Relaxed structures: KNaMg2F6

In KNaMg2F6, one K atom in 4 was replaced by Rb or Cs. All runs used one cell of 40 atoms, in which the atoms and the lattice relaxed.

KNaMg2F6 (P4/mmm), relaxed in PBEsol (our DFT code):
{"group": "P4/mmm", "cell": {"a": 3.95, "c": 7.897}, "sites": [["F", "1a", 0, 0, 0], ["F", "1b", 0, 0, 0.5], ["F", "4i", 0, 0.5, 0.2435], ["K", "1d", 0.5, 0.5, 0.5], ["Mg", "2g", 0, 0, 0.2467], ["Na", "1c", 0.5, 0.5, 0]]}

KNaMg2F6 (P4/mmm), relaxed in PBE+D4 (CP2K):
{"group": "P4/mmm", "cell": {"a": 4.014, "c": 8.025}, "sites": [["F", "1a", 0, 0, 0], ["F", "1b", 0, 0, 0.5], ["F", "4i", 0, 0.5, 0.2431], ["K", "1d", 0.5, 0.5, 0.5], ["Mg", "2g", 0, 0, 0.2467], ["Na", "1c", 0.5, 0.5, 0]]}

Rb substituting for K in KNaMg2F6 (P4/mmm), 1 in 4, relaxed in PBEsol (our DFT code):
{"group": "I4/mmm", "cell": {"a": 7.918, "c": 15.829}, "sites": [["F", "8f", 0.25, 0.25, 0.25], ["F", "8h", 0.2468, 0.2468, 0], ["F", "16n", 0, 0.2478, 0.1292], ["F", "16n", 0, 0.254, 0.3714], ["K", "2a", 0, 0, 0], ["K", "4c", 0, 0.5, 0], ["Mg", "16m", 0.2498, 0.2498, 0.127], ["Na", "4d", 0, 0.5, 0.25], ["Na", "4e", 0, 0, 0.2422], ["Rb", "2b", 0, 0, 0.5]]}

Rb substituting for K in KNaMg2F6 (P4/mmm), 1 in 4, relaxed in r2SCAN (our DFT code):
{"group": "I4/mmm", "cell": {"a": 7.892, "c": 15.775}, "sites": [["F", "8f", 0.25, 0.25, 0.25], ["F", "8h", 0.2465, 0.2465, 0], ["F", "16n", 0, 0.2473, 0.1296], ["F", "16n", 0, 0.2548, 0.3712], ["K", "2a", 0, 0, 0], ["K", "4c", 0, 0.5, 0], ["Mg", "16m", 0.2498, 0.2498, 0.1272], ["Na", "4d", 0, 0.5, 0.25], ["Na", "4e", 0, 0, 0.2401], ["Rb", "2b", 0, 0, 0.5]]}

Rb substituting for K in KNaMg2F6 (P4/mmm), 1 in 4, relaxed in PBE+D4 (CP2K):
{"group": "I4/mmm", "cell": {"a": 8.05, "c": 16.092}, "sites": [["F", "8f", 0.25, 0.25, 0.25], ["F", "8h", 0.246, 0.246, 0], ["F", "16n", 0, 0.2477, 0.1294], ["F", "16n", 0, 0.2543, 0.3712], ["K", "2a", 0, 0, 0], ["K", "4c", 0, 0.5, 0], ["Mg", "16m", 0.2486, 0.2486, 0.1271], ["Na", "4d", 0, 0.5, 0.25], ["Na", "4e", 0, 0, 0.2456], ["Rb", "2b", 0, 0, 0.5]]}

Cs substituting for K in KNaMg2F6 (P4/mmm), 1 in 4, relaxed in PBEsol (our DFT code):
{"group": "I4/mmm", "cell": {"a": 7.953, "c": 15.896}, "sites": [["Cs", "2b", 0, 0, 0.5], ["F", "8f", 0.25, 0.25, 0.25], ["F", "8h", 0.2424, 0.2424, 0], ["F", "16n", 0, 0.2449, 0.1301], ["F", "16n", 0, 0.2605, 0.3704], ["K", "2a", 0, 0, 0], ["K", "4c", 0, 0.5, 0], ["Mg", "16m", 0.2491, 0.2491, 0.1276], ["Na", "4d", 0, 0.5, 0.25], ["Na", "4e", 0, 0, 0.2337]]}

Cs substituting for K in KNaMg2F6 (P4/mmm), 1 in 4, relaxed in r2SCAN (our DFT code):
{"group": "I4/mmm", "cell": {"a": 7.931, "c": 15.847}, "sites": [["Cs", "2b", 0, 0, 0.5], ["F", "8f", 0.25, 0.25, 0.25], ["F", "8h", 0.242, 0.242, 0], ["F", "16n", 0, 0.2447, 0.1304], ["F", "16n", 0, 0.2612, 0.3697], ["K", "2a", 0, 0, 0], ["K", "4c", 0, 0.5, 0], ["Mg", "16m", 0.2489, 0.2489, 0.1279], ["Na", "4d", 0, 0.5, 0.25], ["Na", "4e", 0, 0, 0.2337]]}

Cs substituting for K in KNaMg2F6 (P4/mmm), 1 in 4, relaxed in PBE+D4 (CP2K):
{"group": "I4/mmm", "cell": {"a": 8.086, "c": 16.158}, "sites": [["Cs", "2b", 0, 0, 0.5], ["F", "8f", 0.25, 0.25, 0.25], ["F", "8h", 0.2419, 0.2419, 0], ["F", "16n", 0, 0.2448, 0.1304], ["F", "16n", 0, 0.2604, 0.3702], ["K", "2a", 0, 0, 0], ["K", "4c", 0, 0.5, 0], ["Mg", "16m", 0.2482, 0.2482, 0.1277], ["Na", "4d", 0, 0.5, 0.25], ["Na", "4e", 0, 0, 0.2368]]}
